YSc4BN6 (P2/m)

YSc4BN6 was derived from YSc4GaN6 (P2/m; itself made from ScN by substitution) by replacing Ga by B.

Structure relaxed by r2SCAN in the program VASP. Also run on that structure: the hybrid HSE06 (VASP). Relaxed separately: PBEsol (VASP).

Computing times, on virtual CPUs of a shared Intel Xeon server
Method | k-points | One run
r2SCAN (VASP) | 5×8×3 | 3.7 min on 2 CPUs
PBEsol (VASP) | 5×8×3 | 3.4 min on 1 CPU
mBJ (VASP) | 5×8×3 | 40 min on 1 CPU
HSE06 (VASP) | 3×5×2 | 7.5 min on 8 CPUs
One run is the wall time to compute the 12-atom cell from scratch, at fixed geometry with those k-points, plus any analysis of its bands, orbitals and charges, which differs between methods.

A machine-learned potential finds that this structure, once disturbed, distorts and gains at least 349 meV per atom.

{"space_group": "P2/m (No. 10)", "abc_angstrom": [5.605, 3.082, 7.929], "angles": [90, 93.97, 90], "sites": [["N", "2m", 0.6191, 0, 0.1396], ["N", "2n", 0.1312, 0.5, 0.194], ["N", "1c", 0, 0, 0.5], ["N", "1h", 0.5, 0.5, 0.5], ["Sc", "2m", 0.3241, 0, 0.3334], ["Sc", "2n", 0.1762, 0.5, 0.6648], ["B", "1e", 0.5, 0.5, 0], ["Y", "1a", 0, 0, 0]]}

Y has 6 N at 2.26 to 2.47 Å; Sc has 6 N at 2.12 to 2.42 Å; B has 4 N at 1.99 Å.

At 0 K, the machine-learned potential PET-MAD-S 1.6 finds it unstable, with imaginary vibration at the zone centre (down to 648i cm⁻¹).

Property | Method and value
Band gap (eV) | r2SCAN gives 0.64, HSE06 gives 1.27, PBEsol gives 0.11
Formation energy (eV/atom) | r2SCAN gives −1.400, PBEsol gives −1.329
Volume per atom (Å³) | r2SCAN gives 11.39, PBEsol gives 11.11
Harmonic-mean electron mass (m_e) | r2SCAN gives 0.260
Harmonic-mean hole mass (m_e) | r2SCAN gives 0.37

In r2SCAN the gap is direct; the valence edge is mainly N p; the conduction edge is mainly Sc d and Y d.